Relaxed structures: Zr2Ge2SeS

One point defect at a time was put into Zr2Ge2SeS: Se vacancy; Ge-on-Zr antisite (next to 4 Ge, 4 S and 1 Se). The perfect cell has 24 atoms. Its lattice was held, and the atoms relaxed.

Zr2Ge2SeS (P4mm), relaxed in LDA (GPAW):
{"group": "P4mm", "cell": {"a": 3.612, "c": 8.065}, "sites": [["Ge", "2c", 0, 0.5, 0.9986], ["S", "1b", 0.5, 0.5, 0.6233], ["Se", "1a", 0, 0, 0.3826], ["Zr", "1a", 0, 0, 0.7292], ["Zr", "1b", 0.5, 0.5, 0.2677]]}

A neutral Se vacancy in Zr2Ge2SeS (P4mm), 24-atom cell, relaxed in LDA (GPAW):
{"group": "I4mm", "cell": {"a": 7.225, "c": 16.13}, "sites": [["Ge", "8d", 0, 0.2486, 0.7487], ["Ge", "8d", 0, 0.2496, 0.2507], ["S", "8c", 0.2462, 0.2462, 0.4411], ["Se", "2a", 0, 0, 0.0578], ["Se", "4b", 0, 0.5, 0.0588], ["Zr", "2a", 0, 0, 0.3891], ["Zr", "2a", 0, 0, 0.8852], ["Zr", "4b", 0, 0.5, 0.3856], ["Zr", "8c", 0.2489, 0.2489, 0.1145]]}

A neutral Ge-on-Zr antisite (next to 4 Ge, 4 S and 1 Se) in Zr2Ge2SeS (P4mm), 24-atom cell, relaxed in LDA (GPAW):
{"group": "I4mm", "cell": {"a": 7.225, "c": 16.13}, "sites": [["Ge", "2a", 0, 0, 0.3823], ["Ge", "8d", 0, 0.2492, 0.7504], ["Ge", "8d", 0, 0.2519, 0.2501], ["S", "8c", 0.2431, 0.2431, 0.9397], ["Se", "2a", 0, 0, 0.0607], ["Se", "2a", 0, 0, 0.5597], ["Se", "4b", 0, 0.5, 0.0583], ["Zr", "2a", 0, 0, 0.8891], ["Zr", "4b", 0, 0.5, 0.3867], ["Zr", "8c", 0.249, 0.249, 0.6145]]}
